Relaxed structures: GeSi4

Biaxial strain was applied to GeSi4 in the (10-10) plane. Positive strain is tensile. Indices refer to the conventional cell of the ordered crystal (R3m). On the cubic axes of the simpler crystal in which Si and Ge aren't told apart, (10-10) is of the type {211}. The atoms and the rest of the lattice relaxed, so that the only stress is the imposed one.

GeSi4 (R3m), relaxed in PBEsol (VASP):
{"group": "R3m", "cell": {"a": 3.873, "c": 47.401}, "sites": [["Ge", "3a", 0, 0, 0.1498], ["Ge", "3a", 0, 0, 0.9502], ["Si", "3a", 0, 0, 0.0992], ["Si", "3a", 0, 0, 0.3008], ["Si", "3a", 0, 0, 0.3503], ["Si", "3a", 0, 0, 0.5005], ["Si", "3a", 0, 0, 0.55], ["Si", "3a", 0, 0, 0.7], ["Si", "3a", 0, 0, 0.7497], ["Si", "3a", 0, 0, 0.8995]]}

GeSi4 (R3m), -1% biaxial strain in the (10-10) plane, relaxed in PBEsol (VASP):
{"group": "Cm", "cell": {"a": 6.745, "b": 3.834, "c": 15.811, "beta": 98.39}, "sites": [["Ge", "2a", 0.049, 0, 0.1493], ["Ge", "2a", 0.3494, 0.5, 0.5503], ["Si", "2a", 0.0001, 0.5, 0.4988], ["Si", "2a", 0.1012, 0, 0.3016], ["Si", "2a", 0.1491, 0.5, 0.9487], ["Si", "2a", 0.1998, 0.5, 0.0978], ["Si", "2a", 0.2498, 0, 0.7508], ["Si", "2a", 0.3008, 0, 0.9004], ["Si", "2a", 0.4015, 0.5, 0.7026], ["Si", "2a", 0.4494, 0, 0.3497]]}

GeSi4 (R3m), +1% biaxial strain in the (10-10) plane, relaxed in PBEsol (VASP):
{"group": "Cm", "cell": {"a": 6.673, "b": 3.911, "c": 16.105, "beta": 97.74}, "sites": [["Ge", "2a", 0.0506, 0, 0.1496], ["Ge", "2a", 0.3507, 0.5, 0.5506], ["Si", "2a", 0.0998, 0, 0.3012], ["Si", "2a", 0.1503, 0.5, 0.9492], ["Si", "2a", 0.1987, 0.5, 0.0974], ["Si", "2a", 0.2509, 0, 0.7512], ["Si", "2a", 0.2994, 0, 0.8999], ["Si", "2a", 0.4002, 0.5, 0.7022], ["Si", "2a", 0.4505, 0, 0.3502], ["Si", "2a", 0.4989, 0, 0.4984]]}

GeSi4 (R3m), +2% biaxial strain in the (10-10) plane, relaxed in PBEsol (VASP):
{"group": "Cm", "cell": {"a": 6.641, "b": 3.95, "c": 16.252, "beta": 97.43}, "sites": [["Ge", "2a", 0.0512, 0, 0.1497], ["Ge", "2a", 0.3514, 0.5, 0.5508], ["Si", "2a", 0.0992, 0, 0.301], ["Si", "2a", 0.1508, 0.5, 0.9493], ["Si", "2a", 0.1981, 0.5, 0.0972], ["Si", "2a", 0.2514, 0, 0.7514], ["Si", "2a", 0.2988, 0, 0.8998], ["Si", "2a", 0.3996, 0.5, 0.7021], ["Si", "2a", 0.4511, 0, 0.3503], ["Si", "2a", 0.4983, 0, 0.4983]]}

GeSi4 (R3m), +2% biaxial strain in the (10-10) plane, other dimensions held, relaxed in PBEsol (VASP):
{"group": "Cm", "cell": {"a": 6.707, "b": 3.95, "c": 16.27, "beta": 97.9}, "sites": [["Ge", "2a", 0.149, 0, 0.4493], ["Ge", "2a", 0.449, 0.5, 0.8504], ["Si", "2a", 0.0015, 0.5, 0.5016], ["Si", "2a", 0.0492, 0.5, 0.6498], ["Si", "2a", 0.1002, 0, 0.2978], ["Si", "2a", 0.2009, 0.5, 0.1001], ["Si", "2a", 0.2489, 0.5, 0.2487], ["Si", "2a", 0.3015, 0, 0.9027], ["Si", "2a", 0.3495, 0, 0.0508], ["Si", "2a", 0.4005, 0.5, 0.6988]]}
